Relaxed structures: MnSO4

In MnSO4, a fraction x of the S atoms was replaced by Se. Every composition used one cell of 12 atoms with 2 of these sites, and the atoms and the lattice relaxed.

Mn2SeSO8 (Amm2), spin-polarized, relaxed in r2SCAN (VASP):
{"group": "Amm2", "cell": {"a": 6.784, "b": 5.443, "c": 8.167}, "sites": [["Mn", "4c", 0.2554, 0, 0.0037], ["O", "4c", 0.2048, 0, 0.7522], ["O", "4c", 0.3212, 0, 0.2549], ["O", "4d", 0, 0.25, 0.0271], ["O", "4e", 0.5, 0.2237, 0.4616], ["S", "2b", 0.5, 0, 0.3546], ["Se", "2a", 0, 0, 0.6464]]}

Mn2SeSO8 (Amm2), spin-polarized, relaxed in PBE (Quantum ESPRESSO):
{"group": "Amm2", "cell": {"a": 6.943, "b": 5.501, "c": 8.316}, "sites": [["Mn", "4c", 0.2544, 0, 0.0034], ["O", "4c", 0.2013, 0, 0.7584], ["O", "4c", 0.323, 0, 0.2488], ["O", "4d", 0, 0.2493, 0.0337], ["O", "4e", 0.5, 0.2241, 0.4553], ["S", "2b", 0.5, 0, 0.3487], ["Se", "2a", 0, 0, 0.652]]}

MnSeO4 (Cmcm), spin-polarized, relaxed in r2SCAN (VASP):
{"group": "Cmcm", "cell": {"a": 5.574, "b": 8.351, "c": 6.774}, "sites": [["Mn", "4a", 0, 0, 0], ["O", "8f", 0, 0.2472, 0.5469], ["O", "8g", 0.2447, 0.4712, 0.75], ["Se", "4c", 0, 0.3538, 0.75]]}

MnSeO4 (Cmcm), spin-polarized, relaxed in PBE (Quantum ESPRESSO):
{"group": "Cmcm", "cell": {"a": 5.624, "b": 8.495, "c": 6.918}, "sites": [["Mn", "4a", 0, 0, 0], ["O", "8f", 0, 0.2413, 0.5498], ["O", "8g", 0.2456, 0.4655, 0.75], ["Se", "4c", 0, 0.3485, 0.75]]}
